Monoclinic Ge4N4TeSe from first principles

Ge4N4TeSe was modelled from Ge2N2Se (Cmc21) by replacing 50% of the Se by Te in an ordered pattern.

How was it computed?
Structure relaxed by PBE in the program VASP. Also run on that structure: the hybrid HSE06 (VASP) and GLLB-SC (GPAW). Relaxed separately: the machine-learned potential PET-OMat-S.

Computing times, on virtual CPUs of a shared server
Method | k-points | One run
PBE (VASP) | 5×5×5 | not given
GLLB-SC (GPAW) | 5×5×5 | 3.7 min on 2 CPUs
HSE06 (VASP) | 3×3×3 | not given
PET-OMat-S | n/a | under 1 s on 1 CPU
One run is the wall time to compute the 10-atom cell from scratch, at fixed geometry with those k-points, plus any analysis of its bands, orbitals and charges, which differs between methods.

Spin-orbit coupling is left out of the properties listed below, though the crystal holds Te.

Where are the atoms?
Monoclinic, Cm (No. 8), with a = 5.954 Å, b = 11.703 Å, c = 5.200 Å, β = 90.3°
N 4b (0.381, 0.2720, 0.818), 4b (0.135, 0.2166, 0.317)
Ge 4b (0.355, 0.3114, 0.163), 4b (0.152, 0.1839, 0.664)
Te 2a (0.691, 0, 0.335)
Se 2a (0.265, 0, 0.832)

What does the calculation predict?
Property | Method and value
Band gap (eV) | PBE gives 1.02, HSE06 gives 1.91, GLLB-SC gives 1.71
Formation energy (eV/atom) | PBE gives 0.023, PET-OMat-S gives −0.026
Volume per atom (Å³) | PBE gives 18.12, PET-OMat-S gives 17.99
Bulk modulus (GPa) | PET-OMat-S gives 59
Harmonic-mean electron mass (m_e) | PBE gives 0.303, GLLB-SC gives 0.315

In PBE the gap is indirect; the valence edge is mainly Te p and Se p; the conduction edge is mainly Ge s, N s and Se p.

What is known of its stability?
At 0 K, PET-OMat-S finds no imaginary vibration in a supercell of 80 atoms. In PBE it is unstable against its elements.